Monoclinic Al3AgSn from first principles

This crystal was modelled from In3CuSn (Cm; itself made from In by substitution) by replacing Cu by Ag, then replacing In by Al.

Method
PBEsol: plane-wave DFT (VASP), gave the structure
PET-OMat-S: machine-learned potential, relaxed for itself

Computing times, on virtual CPUs of a shared server
Method | k-points | One run
PBEsol (VASP) | 14×14×3 | 97 s on 1 CPU
SCAN (VASP) | 14×14×3 | 8.2 min on 1 CPU
PET-OMat-S | n/a | under 1 s on 1 CPU
One run is the wall time to compute the 5-atom cell from scratch, at fixed geometry with those k-points, plus any analysis of its bands, orbitals and charges, which differs between methods.

A machine-learned potential finds that this structure, once disturbed, distorts and gains at least 10 meV per atom. The density of states is a broadened average over interpolated bands, and can be 20% or more from the value at the Fermi level itself.

Properties
Property | Method and value
Formation energy (eV/atom) | PBEsol gives 0.064, PET-OMat-S gives 0.084
Volume per atom (Å³) | PBEsol gives 18.58, PET-OMat-S gives 19.24
Density of states at E_F (states/eV per atom) | PBEsol gives 0.40
Highest phonon at Γ (cm⁻¹) | PET-OMat-S gives 312

It has no band gap in PBEsol.

Stability
At 0 K, PET-OMat-S finds a vibration that is very soft or unstable. In PBEsol it is unstable against its elements.

Structure
data_Al3AgSn
_symmetry_space_group_name_H-M 'Cm'
_symmetry_Int_Tables_number 8
_cell_length_a 5.244
_cell_length_b 3.046
_cell_length_c 11.681
_cell_angle_alpha 90
_cell_angle_beta 95.33
_cell_angle_gamma 90
loop_
_atom_site_label
_atom_site_fract_x
_atom_site_fract_y
_atom_site_fract_z
Ag1 0.2367 0 0.6249
Al1 0.9864 0 0.9902
Al2 0.3645 0 0.1781
Al3 0.6102 0 0.8032
Sn1 0.8022 0 0.4036